Crystal record: CrTaC2 (P-6)

CrTaC2 was modelled from VTaC2 (P-6; itself made from TaN by substitution) by replacing V by Cr.

How was it computed?
We optimised the atoms and lattice with plane-wave PBE in GPAW, keeping the symmetry. For comparison we relaxed it with the machine-learned potential PET-OMat-S, r2SCAN+rVV10 (VASP) and LDA (VASP).

Computing times, on virtual CPUs of a shared server
Method | k-points | One run
PBE (GPAW) | 7×7×6 | 1.9 min on 6 CPUs
LDA (VASP) | 7×7×6 | not given
r2SCAN+rVV10 (VASP) | 7×7×6 | not given
PET-OMat-S | n/a | under 1 s on 1 CPU
One run is the wall time to compute the 12-atom cell from scratch, at fixed geometry with those k-points, plus any analysis of its bands, orbitals and charges, which differs between methods.

The density of states is a broadened average over interpolated bands, and can be 20% or more from the value at the Fermi level itself. The properties listed below are for a state with no moment on Cr. The formation energy's elemental references include diamond-cubic C.

Where are the atoms?
The crystal is hexagonal (P-6). Its primitive cell in extended XYZ format, in Å:
12
Lattice="0 -4.4098 2.546 0 4.4098 2.546 -5.6885 0 0" pbc="T T T"
C 0 -1.594 1.03
C 0 -0.095 3.197
C 0 -2.721 3.411
C -2.844 -1.768 1.132
C -2.844 -0.097 2.995
C -2.844 -2.545 3.511
Cr 0 0 0
Cr -1.387 -1.47 2.546
Cr -4.301 -1.47 2.546
Ta -1.415 1.47 2.546
Ta -2.844 0 0
Ta -4.274 1.47 2.546

What does the calculation predict?
Property | PBE | PET-OMat-S | r2SCAN+rVV10 | LDA
Formation energy (eV/atom) | 0.111 | 0.122 | 0.159 | 0.124
Volume per atom (Å³) | 10.64 | 10.58 | 10.52 | 10.16
Bulk modulus (GPa) | n/a | 294 | n/a | n/a
Density of states within 0.4 eV of E_F (states/eV per atom) | 0.46 | n/a | 0.41 | 0.45

It has no band gap in PBE, and the states at the Fermi level are mainly Cr d and Ta d.

What is known of its stability?
At 0 K, PET-OMat-S finds no imaginary vibration in a supercell of 48 atoms. In PBE it is unstable against its elements.